Tetragonal ScTaAg8 from first principles

This crystal was modelled from ZrAg4 (I4/m) by replacing 50% of the Zr by Sc in an ordered pattern, then replacing Zr by Ta.

Method
Structure relaxed by r2SCAN in our DFT code. Relaxed separately: the hybrid HSE06 (our DFT code), PBEsol (our DFT code) and the machine-learned potential MACE-MPA-0.

Computing times, on virtual CPUs of a shared AMD EPYC server
Method | k-points | One run
r2SCAN (our DFT code) | 8×5×5 | 56 s on 1 CPU
r2SCAN (VASP) | 8×5×5 | not given
PBEsol (our DFT code) | 8×5×5 | 47 s on 1 CPU
OFR2 (VASP) | 8×5×5 | not given
r2SCAN+SOC (our DFT code) | 8×5×5 | 94 s on 2 CPUs
HSE06 (our DFT code) | 8×5×5 | 82 s on 8 CPUs
MACE-MPA-0 | n/a | under 1 s on 1 CPU
One run is the wall time to compute the 10-atom cell from scratch, at fixed geometry with those k-points, plus any analysis of its bands, orbitals and charges, which differs between methods.

HSE06 tends to make a metal's bands too wide and its moments too large, so a GGA is often nearer to measurement. The density of states is a broadened average over interpolated bands, and can be 20% or more from the value at the Fermi level itself.

Properties
Formation energy (eV/atom): r2SCAN gives 0.082, HSE06 gives 0.097, PBEsol gives 0.019, MACE-MPA-0 gives 0.084
Volume per atom (Å³): r2SCAN gives 17.38, HSE06 gives 17.61, PBEsol gives 16.87, MACE-MPA-0 gives 17.90
Bulk modulus (GPa): HSE06 gives 108, PBEsol gives 130, MACE-MPA-0 gives 101
Density of states at E_F (states/eV per atom): r2SCAN gives 0.32, HSE06 gives 0.27, PBEsol gives 0.34
Shear modulus (GPa): HSE06 gives 41, PBEsol gives 48, MACE-MPA-0 gives 35
Debye temperature from elasticity (K): HSE06 gives 257, PBEsol gives 276, MACE-MPA-0 gives 237

It has no band gap in r2SCAN. It has none in HSE06 either.

Stability
At 0 K, r2SCAN finds no imaginary vibration at the zone centre. In r2SCAN it is unstable against its elements.

Structure
The crystal is tetragonal (P4/m). Its primitive cell in POSCAR format:
ScTaAg8
1.0
0 0 4.0297
-6.5665 0 0
0 -6.5665 0
Sc Ta Ag
1 1 8
Direct
0 0 0
0.5 0.5 0.5
0 0.6015 0.7947
0.5 0.105 0.302
0.5 0.895 0.698
0 0.3985 0.2053
0 0.7947 0.3985
0.5 0.302 0.895
0.5 0.698 0.105
0 0.2053 0.6015